Relaxed structures: Na2Be2PAs

In Na2Be2PAs, every Na atom was replaced by Li, K or Cs. Each began in the structure of Na2Be2PAs, and the atoms and the lattice relaxed within its symmetry.

Na2Be2PAs (P-6m2), relaxed in PBEsol (VASP):
{"group": "P-6m2", "cell": {"a": 3.741, "c": 8.784}, "sites": [["As", "1d", "1/3", "2/3", 0.5], ["Be", "1c", "1/3", "2/3", 0], ["Be", "1f", "2/3", "1/3", 0.5], ["Na", "2g", 0, 0, 0.246], ["P", "1e", "2/3", "1/3", 0]]}

Na2Be2PAs (P-6m2), relaxed in vdW-DF-cx (Quantum ESPRESSO):
{"group": "P-6m2", "cell": {"a": 3.768, "c": 8.848}, "sites": [["As", "1d", "1/3", "2/3", 0.5], ["Be", "1c", "1/3", "2/3", 0], ["Be", "1f", "2/3", "1/3", 0.5], ["Na", "2g", 0, 0, 0.2462], ["P", "1e", "2/3", "1/3", 0]]}

Na2Be2PAs (P-6m2), relaxed in rSCAN (GPAW):
{"group": "P-6m2", "cell": {"a": 3.75, "c": 8.827}, "sites": [["As", "1d", "1/3", "2/3", 0.5], ["Be", "1c", "1/3", "2/3", 0], ["Be", "1f", "2/3", "1/3", 0.5], ["Na", "2g", 0, 0, 0.2462], ["P", "1e", "2/3", "1/3", 0]]}

Li2Be2PAs (P-6m2), relaxed in PBEsol (VASP):
{"group": "P-6m2", "cell": {"a": 3.689, "c": 7.324}, "sites": [["As", "1d", "1/3", "2/3", 0.5], ["Be", "1c", "1/3", "2/3", 0], ["Be", "1f", "2/3", "1/3", 0.5], ["Li", "2g", 0, 0, 0.244], ["P", "1e", "2/3", "1/3", 0]]}

Li2Be2PAs (P-6m2), relaxed in vdW-DF-cx (Quantum ESPRESSO):
{"group": "P-6m2", "cell": {"a": 3.715, "c": 7.421}, "sites": [["As", "1d", "1/3", "2/3", 0.5], ["Be", "1c", "1/3", "2/3", 0], ["Be", "1f", "2/3", "1/3", 0.5], ["Li", "2g", 0, 0, 0.2443], ["P", "1e", "2/3", "1/3", 0]]}

Li2Be2PAs (P-6m2), relaxed in rSCAN (GPAW):
{"group": "P-6m2", "cell": {"a": 3.695, "c": 7.602}, "sites": [["As", "1d", "1/3", "2/3", 0.5], ["Be", "1c", "1/3", "2/3", 0], ["Be", "1f", "2/3", "1/3", 0.5], ["Li", "2g", 0, 0, 0.2446], ["P", "1e", "2/3", "1/3", 0]]}

K2Be2PAs (P-6m2), relaxed in r2SCAN (VASP):
{"group": "P-6m2", "cell": {"a": 3.811, "c": 10.369}, "sites": [["As", "1d", "1/3", "2/3", 0.5], ["Be", "1c", "1/3", "2/3", 0], ["Be", "1f", "2/3", "1/3", 0.5], ["K", "2g", 0, 0, 0.2472], ["P", "1e", "2/3", "1/3", 0]]}

K2Be2PAs (P-6m2), relaxed in vdW-DF-cx (Quantum ESPRESSO):
{"group": "P-6m2", "cell": {"a": 3.815, "c": 10.244}, "sites": [["As", "1d", "1/3", "2/3", 0.5], ["Be", "1c", "1/3", "2/3", 0], ["Be", "1f", "2/3", "1/3", 0.5], ["K", "2g", 0, 0, 0.2471], ["P", "1e", "2/3", "1/3", 0]]}

K2Be2PAs (P-6m2), relaxed in rSCAN (GPAW):
{"group": "P-6m2", "cell": {"a": 3.811, "c": 10.333}, "sites": [["As", "1d", "1/3", "2/3", 0.5], ["Be", "1c", "1/3", "2/3", 0], ["Be", "1f", "2/3", "1/3", 0.5], ["K", "2g", 0, 0, 0.2471], ["P", "1e", "2/3", "1/3", 0]]}

Cs2Be2PAs (P-6m2), relaxed in PBEsol (VASP):
{"group": "P-6m2", "cell": {"a": 3.829, "c": 11.621}, "sites": [["As", "1d", "1/3", "2/3", 0.5], ["Be", "1c", "1/3", "2/3", 0], ["Be", "1f", "2/3", "1/3", 0.5], ["Cs", "2g", 0, 0, 0.2473], ["P", "1e", "2/3", "1/3", 0]]}

Cs2Be2PAs (P-6m2), relaxed in vdW-DF-cx (Quantum ESPRESSO):
{"group": "P-6m2", "cell": {"a": 3.845, "c": 11.622}, "sites": [["As", "1d", "1/3", "2/3", 0.5], ["Be", "1c", "1/3", "2/3", 0], ["Be", "1f", "2/3", "1/3", 0.5], ["Cs", "2g", 0, 0, 0.2473], ["P", "1e", "2/3", "1/3", 0]]}

Cs2Be2PAs (P-6m2), relaxed in rSCAN (GPAW):
{"group": "P-6m2", "cell": {"a": 3.853, "c": 11.866}, "sites": [["As", "1d", "1/3", "2/3", 0.5], ["Be", "1c", "1/3", "2/3", 0], ["Be", "1f", "2/3", "1/3", 0.5], ["Cs", "2g", 0, 0, 0.2475], ["P", "1e", "2/3", "1/3", 0]]}
